Relaxed structures: HfNiSi

Films of HfNiSi with (10-11) faces were cut to different thicknesses. Each has the bulk's composition, and bare surfaces. Indices refer to the conventional cell of the ordered crystal (R-3m). The in-plane lattice was held at the bulk's, and all atoms relaxed.

HfNiSi (R-3m), relaxed in r2SCAN+rVV10:
{"group": "R-3m", "cell": {"a": 4.07, "c": 40.351}, "sites": [["Hf", "6c", 0, 0, 0.0597], ["Hf", "6c", 0, 0, 0.1941], ["Ni", "6c", 0, 0, 0.1221], ["Ni", "6c", 0, 0, 0.3705], ["Si", "6c", 0, 0, 0.3129], ["Si", "6c", 0, 0, 0.4327]]}

The (10-11) surface of HfNiSi (R-3m), 3.5 Å film, relaxed in r2SCAN:
12
Lattice="4.0795 0 0 -2.0397 13.5409 0 0 0 16.036" pbc="T T F"
Si 2.04 13.35 6.899
Hf 2.04 7.507 6.961
Ni 0 2.053 7.144
Hf 0 11.53 7.53
Si 0 4.363 7.665
Ni 0 8.785 7.789
Ni 2.04 5.374 8.247
Si 2.04 9.796 8.371
Hf 2.04 2.629 8.506
Ni 2.04 12.106 8.892
Si 0 0.809 9.137
Hf 0 6.652 9.075

The (10-11) surface of HfNiSi (R-3m), 3.5 Å film, relaxed in PBEsol:
12
Lattice="4.0655 0 0 -2.0328 13.4554 0 0 0 16.036" pbc="T T F"
Hf 2.033 7.397 6.943
Si 2.033 13.279 6.897
Ni 0 2.067 7.183
Hf 0 11.436 7.509
Si 0 4.365 7.722
Ni 0 8.721 7.73
Ni 2.033 5.348 8.306
Si 2.033 9.704 8.314
Hf 2.033 2.634 8.527
Ni 2.033 12.002 8.853
Si 0 0.79 9.139
Hf 0 6.672 9.093

The (10-11) surface of HfNiSi (R-3m), 3.5 Å film, relaxed in r2SCAN+rVV10:
12
Lattice="4.0697 0 0 -2.0348 13.5024 0 0 0 16.036" pbc="T T F"
Si 2.035 13.312 6.901
Hf 2.035 7.483 6.957
Ni 0 2.052 7.141
Hf 0 11.489 7.534
Si 0 4.359 7.647
Ni 0 8.759 7.792
Ni 2.035 5.36 8.244
Si 2.035 9.759 8.389
Hf 2.035 2.63 8.502
Ni 2.035 12.066 8.895
Si 0 0.806 9.135
Hf 0 6.636 9.079

The (10-11) surface of HfNiSi (R-3m), 7.0 Å film, relaxed in r2SCAN:
24
Lattice="4.0795 0 0 -2.0397 13.5409 0 0 0 19.5433" pbc="T T F"
Si 0 4.249 6.749
Ni 0 1.815 6.778
Si 2.04 13.158 7.118
Hf 2.04 8.16 7.338
Ni 2.04 5.243 7.591
Hf 2.04 2.735 7.744
Hf 0 11.514 8.13
Ni 0 8.969 8.431
Hf 0 6.114 8.688
Si 0 1.179 9.108
Ni 2.04 12.437 9.399
Si 2.04 9.954 9.533
Si 2.04 4.514 10.01
Ni 2.04 2.031 10.144
Si 0 13.289 10.436
Hf 0 8.354 10.855
Ni 0 5.499 11.112
Hf 0 2.954 11.413
Hf 2.04 11.733 11.8
Ni 2.04 9.225 11.953
Hf 2.04 6.308 12.205
Si 2.04 1.31 12.425
Si 0 10.219 12.795
Ni 0 12.653 12.765

The (10-11) surface of HfNiSi (R-3m), 7.0 Å film, relaxed in PBEsol:
24
Lattice="4.0655 0 0 -2.0328 13.4554 0 0 0 19.5433" pbc="T T F"
Ni 0 1.807 6.78
Si 0 4.229 6.769
Si 2.033 13.069 7.12
Hf 2.033 8.086 7.342
Ni 2.033 5.225 7.59
Hf 2.033 2.717 7.75
Hf 0 11.438 8.147
Ni 0 8.906 8.441
Hf 0 6.092 8.696
Si 0 1.185 9.113
Ni 2.033 12.355 9.398
Si 2.033 9.881 9.54
Si 2.033 4.496 10.003
Ni 2.033 2.021 10.145
Si 0 13.191 10.43
Hf 0 8.284 10.847
Ni 0 5.471 11.103
Hf 0 2.939 11.396
Hf 2.033 11.66 11.793
Ni 2.033 9.152 11.954
Hf 2.033 6.29 12.201
Si 2.033 1.308 12.424
Si 0 10.147 12.774
Ni 0 12.569 12.764

The (10-11) surface of HfNiSi (R-3m), 7.0 Å film, relaxed in r2SCAN+rVV10:
24
Lattice="4.0697 0 0 -2.0348 13.5024 0 0 0 19.5433" pbc="T T F"
Si 0 4.243 6.748
Ni 0 1.812 6.78
Si 2.035 13.119 7.119
Hf 2.035 8.132 7.332
Ni 2.035 5.234 7.591
Hf 2.035 2.729 7.748
Hf 0 11.476 8.131
Ni 0 8.937 8.434
Hf 0 6.1 8.692
Si 0 1.178 9.111
Ni 2.035 12.399 9.399
Si 2.035 9.921 9.533
Si 2.035 4.506 10.011
Ni 2.035 2.028 10.145
Si 0 13.249 10.433
Hf 0 8.326 10.851
Ni 0 5.49 11.109
Hf 0 2.951 11.412
Hf 2.035 11.698 11.795
Ni 2.035 9.192 11.952
Hf 2.035 6.294 12.212
Si 2.035 1.308 12.424
Si 0 10.184 12.795
Ni 0 12.614 12.763

The (10-11) surface of HfNiSi (R-3m), 10.5 Å film, relaxed in r2SCAN:
36
Lattice="4.0795 0 0 -2.0397 13.5409 0 0 0 23.0506" pbc="T T F"
Ni 0 1.833 6.792
Si 0 4.242 6.792
Si 2.04 13.187 7.131
Hf 2.04 8.19 7.298
Ni 2.04 5.24 7.591
Hf 2.04 2.701 7.775
Hf 0 11.523 8.115
Ni 0 8.965 8.418
Hf 0 6.177 8.677
Si 0 1.158 9.154
Ni 2.04 12.421 9.398
Si 2.04 9.973 9.494
Si 2.04 4.563 9.929
Ni 2.04 2.003 10.204
Si 0 13.221 10.475
Hf 0 8.484 10.87
Ni 0 5.555 11.061
Hf 0 3.07 11.256
Hf 2.04 11.707 11.794
Ni 2.04 9.221 11.989
Hf 2.04 6.293 12.181
Si 2.04 1.556 12.576
Ni 0 12.774 12.846
Si 0 10.214 13.121
Si 0 4.804 13.556
Ni 0 2.355 13.653
Si 0 0.078 13.896
Hf 2.04 8.6 14.373
Ni 2.04 5.812 14.633
Hf 2.04 3.254 14.935
Hf 0 12.076 15.275
Ni 0 9.537 15.46
Hf 0 6.587 15.753
Si 0 1.59 15.919
Si 2.04 10.534 16.259
Ni 2.04 12.944 16.259

The (10-11) surface of HfNiSi (R-3m), 10.5 Å film, relaxed in PBEsol:
36
Lattice="4.0655 0 0 -2.0328 13.4554 0 0 0 23.0506" pbc="T T F"
Ni 0 1.824 6.797
Si 0 4.227 6.82
Si 2.033 13.095 7.137
Hf 2.033 8.113 7.303
Ni 2.033 5.228 7.596
Hf 2.033 2.685 7.786
Hf 0 11.443 8.137
Ni 0 8.896 8.433
Hf 0 6.157 8.695
Si 0 1.164 9.159
Ni 2.033 12.34 9.404
Si 2.033 9.898 9.503
Si 2.033 4.538 9.929
Ni 2.033 1.997 10.206
Si 0 13.131 10.477
Hf 0 8.423 10.875
Ni 0 5.528 11.062
Hf 0 3.055 11.257
Hf 2.033 11.628 11.794
Ni 2.033 9.155 11.989
Hf 2.033 6.26 12.175
Si 2.033 1.553 12.573
Ni 0 12.686 12.844
Si 0 10.145 13.122
Si 0 4.785 13.547
Ni 0 2.343 13.647
Si 0 0.064 13.891
Hf 2.033 8.526 14.356
Ni 2.033 5.788 14.617
Hf 2.033 3.24 14.914
Hf 0 11.998 15.264
Ni 0 9.456 15.454
Hf 0 6.57 15.748
Si 0 1.588 15.914
Si 2.033 10.457 16.231
Ni 2.033 12.859 16.253

The (10-11) surface of HfNiSi (R-3m), 10.5 Å film, relaxed in r2SCAN+rVV10:
36
Lattice="4.0697 0 0 -2.0348 13.5024 0 0 0 23.0506" pbc="T T F"
Ni 0 1.83 6.797
Si 0 4.236 6.795
Si 2.035 13.147 7.134
Hf 2.035 8.161 7.297
Ni 2.035 5.233 7.595
Hf 2.035 2.695 7.782
Hf 0 11.485 8.12
Ni 0 8.932 8.425
Hf 0 6.163 8.685
Si 0 1.156 9.159
Ni 2.035 12.384 9.401
Si 2.035 9.94 9.497
Si 2.035 4.551 9.933
Ni 2.035 2.001 10.207
Si 0 13.183 10.475
Hf 0 8.457 10.87
Ni 0 5.544 11.062
Hf 0 3.064 11.259
Hf 2.035 11.671 11.792
Ni 2.035 9.191 11.988
Hf 2.035 6.278 12.18
Si 2.035 1.552 12.575
Ni 0 12.734 12.844
Si 0 10.183 13.118
Ni 0 2.351 13.649
Si 0 4.795 13.554
Si 0 0.076 13.891
Hf 2.035 8.572 14.365
Ni 2.035 5.802 14.625
Hf 2.035 3.249 14.93
Hf 0 12.04 15.268
Ni 0 9.502 15.455
Hf 0 6.574 15.754
Si 0 1.588 15.917
Si 2.035 10.499 16.256
Ni 2.035 12.905 16.254
